Crystal record: CsRb4I5 (R-3m)

The starting structure is a calculated one from the Alexandria database (agm003653071).

How was it computed?
Structure relaxed by HSE06 in a DFT program. Relaxed separately: r2SCAN, the machine-learned potential PET-OMat-S and PBEsol.

Computing times, on virtual CPUs of a shared Intel Xeon server
Method | k-points | One run
HSE06 | 6×6×6 | 4.6 min on 16 CPUs
PBEsol | 6×6×6 | 3.5 min on 1 CPU
r2SCAN | 6×6×6 | 1.8 min on 4 CPUs
PET-OMat-S | n/a | under 1 s on 1 CPU
One run is the wall time to compute the 10-atom cell from scratch, at fixed geometry with those k-points, plus any analysis of its bands, orbitals and charges, which differs between methods.

Spin-orbit coupling is left out of the properties listed below, though the crystal holds I. The formation energy's elemental references include the I2 molecule.

Where are the atoms?
data_CsRb4I5
_symmetry_space_group_name_H-M 'R-3m'
_symmetry_Int_Tables_number 166
_cell_length_a 5.314
_cell_length_b 5.314
_cell_length_c 65.185
_cell_angle_alpha 90
_cell_angle_beta 90
_cell_angle_gamma 120
loop_
_atom_site_label
_atom_site_fract_x
_atom_site_fract_y
_atom_site_fract_z
Rb1 0 0 0.1993
Rb2 0 0 0.4021
I1 0 0 0.5
I2 0 0 0.1014
I3 0 0 0.2972
Cs1 0 0 0

Cs has 6 I at 3.87 Å; Rb has 6 I at 3.73 Å.

What does the calculation predict?
Property | HSE06 | r2SCAN | PET-OMat-S | PBEsol
Band gap (eV) | 4.79 | 4.44 | n/a | 3.80
Formation energy (eV/atom) | −1.721 | −1.859 | −1.625 | −1.659
Volume per atom (Å³) | 53.14 | 52.24 | 54.14 | 49.88
Bulk modulus (GPa) | n/a | n/a | 9 | n/a
Harmonic-mean electron mass (m_e) | n/a | 0.349 | n/a | 0.326
Harmonic-mean hole mass (m_e) | n/a | 1.28 | n/a | 1.09
Highest TO phonon at Γ (cm⁻¹) | n/a | n/a | 87 | 95

In HSE06 the gap is direct.

What is known of its stability?
At 0 K, PBEsol finds no imaginary vibration at the zone centre.